Relaxed structures: Pt2Ag

In Pt2Ag, one Pt atom in 18 was replaced by Pd or Au. All runs used one cell of 27 atoms, in which the atoms and the lattice relaxed.

Pt2Ag (I4/mmm), relaxed in optPBE-vdW (VASP):
{"group": "I4/mmm", "cell": {"a": 2.793, "c": 12.677}, "sites": [["Ag", "2a", 0, 0, 0], ["Pt", "4e", 0, 0, 0.3296]]}

Pt2Ag (I4/mmm), relaxed in HSE06 (our DFT code):
{"group": "I4/mmm", "cell": {"a": 2.754, "c": 12.536}, "sites": [["Ag", "2a", 0, 0, 0], ["Pt", "4e", 0, 0, 0.3295]]}

Pd substituting for Pt in Pt2Ag (I4/mmm), 1 in 18, relaxed in r2SCAN (our DFT code):
{"group": "I4mm", "cell": {"a": 8.277, "c": 12.494}, "sites": [["Ag", "2a", 0, 0, 0.667], ["Ag", "8c", 0.167, 0.167, 0.167], ["Ag", "8d", 0, 0.333, 0.6665], ["Pd", "2a", 0, 0, 0.333], ["Pt", "2a", 0, 0, 0.9971], ["Pt", "8c", 0.1655, 0.1655, 0.4954], ["Pt", "8c", 0.1671, 0.1671, 0.8377], ["Pt", "8d", 0, 0.3331, 0.9967], ["Pt", "8d", 0, 0.3342, 0.3374]]}

Pd substituting for Pt in Pt2Ag (I4/mmm), 1 in 18, relaxed in PBEsol (our DFT code):
{"group": "I4mm", "cell": {"a": 8.235, "c": 12.321}, "sites": [["Ag", "2a", 0, 0, 0.6669], ["Ag", "8c", 0.1669, 0.1669, 0.167], ["Ag", "8d", 0, 0.333, 0.6666], ["Pd", "2a", 0, 0, 0.3336], ["Pt", "2a", 0, 0, 0.9972], ["Pt", "8c", 0.1657, 0.1657, 0.4958], ["Pt", "8c", 0.167, 0.167, 0.8373], ["Pt", "8d", 0, 0.3332, 0.9969], ["Pt", "8d", 0, 0.3338, 0.337]]}

Pd substituting for Pt in Pt2Ag (I4/mmm), 1 in 18, relaxed in optPBE-vdW (VASP):
{"group": "I4mm", "cell": {"a": 8.383, "c": 12.652}, "sites": [["Ag", "2a", 0, 0, 0.667], ["Ag", "8c", 0.167, 0.167, 0.167], ["Ag", "8d", 0, 0.333, 0.6665], ["Pd", "2a", 0, 0, 0.3334], ["Pt", "2a", 0, 0, 0.9971], ["Pt", "8c", 0.1656, 0.1656, 0.4955], ["Pt", "8c", 0.167, 0.167, 0.8375], ["Pt", "8d", 0, 0.3331, 0.9968], ["Pt", "8d", 0, 0.3341, 0.3373]]}

Pd substituting for Pt in Pt2Ag (I4/mmm), 1 in 18, relaxed in HSE06 (our DFT code):
{"group": "I4mm", "cell": {"a": 8.267, "c": 12.513}, "sites": [["Ag", "2a", 0, 0, 0.667], ["Ag", "8c", 0.1673, 0.1673, 0.167], ["Ag", "8d", 0, 0.333, 0.6664], ["Pd", "2a", 0, 0, 0.3323], ["Pt", "2a", 0, 0, 0.9974], ["Pt", "8c", 0.1653, 0.1653, 0.4954], ["Pt", "8c", 0.1669, 0.1669, 0.8376], ["Pt", "8d", 0, 0.3327, 0.9966], ["Pt", "8d", 0, 0.335, 0.3378]]}

Au substituting for Pt in Pt2Ag (I4/mmm), 1 in 18, relaxed in r2SCAN (our DFT code):
{"group": "I4mm", "cell": {"a": 8.286, "c": 12.537}, "sites": [["Ag", "2a", 0, 0, 0.6675], ["Ag", "8c", 0.168, 0.168, 0.1659], ["Ag", "8d", 0, 0.333, 0.6667], ["Au", "2a", 0, 0, 0.3299], ["Pt", "2a", 0, 0, 0.9968], ["Pt", "8c", 0.166, 0.166, 0.4964], ["Pt", "8c", 0.167, 0.167, 0.8382], ["Pt", "8d", 0, 0.3331, 0.9968], ["Pt", "8d", 0, 0.3361, 0.3374]]}

Au substituting for Pt in Pt2Ag (I4/mmm), 1 in 18, relaxed in PBEsol (our DFT code):
{"group": "I4mm", "cell": {"a": 8.247, "c": 12.356}, "sites": [["Ag", "2a", 0, 0, 0.6673], ["Ag", "8c", 0.1679, 0.1679, 0.1659], ["Ag", "8d", 0, 0.333, 0.6667], ["Au", "2a", 0, 0, 0.3302], ["Pt", "2a", 0, 0, 0.9969], ["Pt", "8c", 0.1662, 0.1662, 0.4968], ["Pt", "8c", 0.167, 0.167, 0.8378], ["Pt", "8d", 0, 0.3332, 0.9971], ["Pt", "8d", 0, 0.3357, 0.3371]]}

Au substituting for Pt in Pt2Ag (I4/mmm), 1 in 18, relaxed in optPBE-vdW (VASP):
{"group": "I4mm", "cell": {"a": 8.395, "c": 12.688}, "sites": [["Ag", "2a", 0, 0, 0.6674], ["Ag", "8c", 0.168, 0.168, 0.1659], ["Ag", "8d", 0, 0.333, 0.6667], ["Au", "2a", 0, 0, 0.33], ["Pt", "2a", 0, 0, 0.9969], ["Pt", "8c", 0.1661, 0.1661, 0.4966], ["Pt", "8c", 0.167, 0.167, 0.838], ["Pt", "8d", 0, 0.333, 0.9969], ["Pt", "8d", 0, 0.3362, 0.3374]]}

Au substituting for Pt in Pt2Ag (I4/mmm), 1 in 18, relaxed in HSE06 (our DFT code):
{"group": "I4mm", "cell": {"a": 8.273, "c": 12.572}, "sites": [["Ag", "2a", 0, 0, 0.6674], ["Ag", "8c", 0.1679, 0.1679, 0.1661], ["Ag", "8d", 0, 0.333, 0.6665], ["Au", "2a", 0, 0, 0.3311], ["Pt", "2a", 0, 0, 0.9966], ["Pt", "8c", 0.1659, 0.1659, 0.4964], ["Pt", "8c", 0.1668, 0.1668, 0.8381], ["Pt", "8d", 0, 0.3327, 0.9966], ["Pt", "8d", 0, 0.3372, 0.3376]]}
